Relaxed structures: MgCNi3

In MgCNi3, every Mg atom was replaced by Li, Ca, Zn or Cd. Each began in the structure of MgCNi3, and the atoms and the lattice relaxed within its symmetry.

LiCNi3 (Pm-3m), spin-polarized, relaxed in LDA (VASP):
{"group": "Pm-3m", "cell": {"a": 3.674}, "sites": [["C", "1b", 0.5, 0.5, 0.5], ["Li", "1a", 0, 0, 0], ["Ni", "3c", 0, 0.5, 0.5]]}

CaCNi3 (Pm-3m), spin-polarized, unstable to distortion according to a learned potential, relaxed in LDA (VASP):
{"group": "Pm-3m", "cell": {"a": 3.86}, "sites": [["C", "1b", 0.5, 0.5, 0.5], ["Ca", "1a", 0, 0, 0], ["Ni", "3c", 0, 0.5, 0.5]]}

ZnCNi3 (Pm-3m), relaxed in LDA (VASP):
{"group": "Pm-3m", "cell": {"a": 3.689}, "sites": [["C", "1b", 0.5, 0.5, 0.5], ["Ni", "3c", 0, 0.5, 0.5], ["Zn", "1a", 0, 0, 0]]}

CdCNi3 (Pm-3m), relaxed in LDA (VASP):
{"group": "Pm-3m", "cell": {"a": 3.777}, "sites": [["C", "1b", 0.5, 0.5, 0.5], ["Cd", "1a", 0, 0, 0], ["Ni", "3c", 0, 0.5, 0.5]]}

LiCNi3 (Pm-3m), held on the lattice of MgCNi3, spin-polarized, relaxed in PBE (GPAW):
{"group": "Pm-3m", "cell": {"a": 3.819}, "sites": [["C", "1b", 0.5, 0.5, 0.5], ["Li", "1a", 0, 0, 0], ["Ni", "3c", 0, 0.5, 0.5]]}

LiCNi3 (Pm-3m), held on the lattice of MgCNi3, spin-polarized, relaxed in LDA (VASP):
{"group": "Pm-3m", "cell": {"a": 3.739}, "sites": [["C", "1b", 0.5, 0.5, 0.5], ["Li", "1a", 0, 0, 0], ["Ni", "3c", 0, 0.5, 0.5]]}
